Computed properties of Ru2BiO6 (P-31m)

The starting structure is a calculated one from the Alexandria database (agm005709632).

The geometry is from r2SCAN (our DFT code, 500 eV cutoff) under symmetry constraints. Single-point runs followed with the hybrid HSE06 (our DFT code). Values from PBEsol (our DFT code) and the machine-learned potential MACE-MPA-0 follow a separate relaxation.

Computing times, on virtual CPUs of a shared Intel Xeon server
Method | k-points | One run
r2SCAN (our DFT code) | 7×7×7 | 46 s on 1 CPU
r2SCAN (VASP) | 7×7×7 | not given
PBEsol (our DFT code) | 7×7×7 | 32 s on 1 CPU
mBEEF (VASP) | 7×7×7 | not given
r2SCAN (our DFT code, second run) | 7×7×7 | 31 s on 1 CPU
HSE06 (our DFT code) | 7×7×7 | 73 s on 6 CPUs
MACE-MPA-0 | n/a | under 1 s on 1 CPU
PBEsol+DMFT (w2dynamics) | 8×8×8 | not given
One run is the wall time to compute the 9-atom cell from scratch, at fixed geometry with those k-points, plus any analysis of its bands, orbitals and charges, which differs between methods. DMFT's k-points and times are for primitive cells, which can have fewer atoms, and one run covers its bands and all the iterations of its loop.

HSE06 tends to make a metal's bands too wide and its moments too large, so a GGA is often nearer to measurement. The density of states is a broadened average over interpolated bands, and can be 20% or more from the value at the Fermi level itself.

data_Ru2BiO6
_symmetry_space_group_name_H-M 'P-31m'
_symmetry_Int_Tables_number 162
_cell_length_a 5.236
_cell_length_b 5.236
_cell_length_c 4.753
_cell_angle_alpha 90
_cell_angle_beta 90
_cell_angle_gamma 120
loop_
_atom_site_label
_atom_site_fract_x
_atom_site_fract_y
_atom_site_fract_z
O1 0 0.3715 0.2813
Ru1 0.3333 0.6667 0.5
Bi1 0 0 0

Formation energy (eV/atom): r2SCAN gives −1.098, PBEsol gives −1.068, MACE-MPA-0 gives −1.162
Volume per atom (Å³): r2SCAN gives 12.54, PBEsol gives 12.46, MACE-MPA-0 gives 13.18
Bulk modulus (GPa): PBEsol gives 139, MACE-MPA-0 gives 93
Density of states at E_F (states/eV per atom): r2SCAN gives 0.81, HSE06 gives 0.66, PBEsol gives 0.79
Shear modulus (GPa): PBEsol gives 55, MACE-MPA-0 gives 35
Debye temperature from elasticity (K): PBEsol gives 390, MACE-MPA-0 gives 315
Highest phonon at Γ (cm⁻¹): PBEsol gives 590, MACE-MPA-0 gives 502

It has no band gap in r2SCAN, and the states at the Fermi level are mainly Ru d and O p. It has none in HSE06 either. Dynamical mean-field theory (PBEsol+DMFT in w2dynamics; U = 4.8 eV and J = 0.62 eV on Ru d; a static U of 8 eV on O p) describes the paramagnet at 600 K. Such results depend on U and J, and some true Mott insulators stay metals. The paramagnet is a metal whose quasiparticles are damped, so its mass enhancement is rough. It has a mass enhancement of 3.2 and unscreened d moments of up to 1.5 μB.

At 0 K, PBEsol finds it unstable, with imaginary vibration at the zone centre (down to 32i cm⁻¹).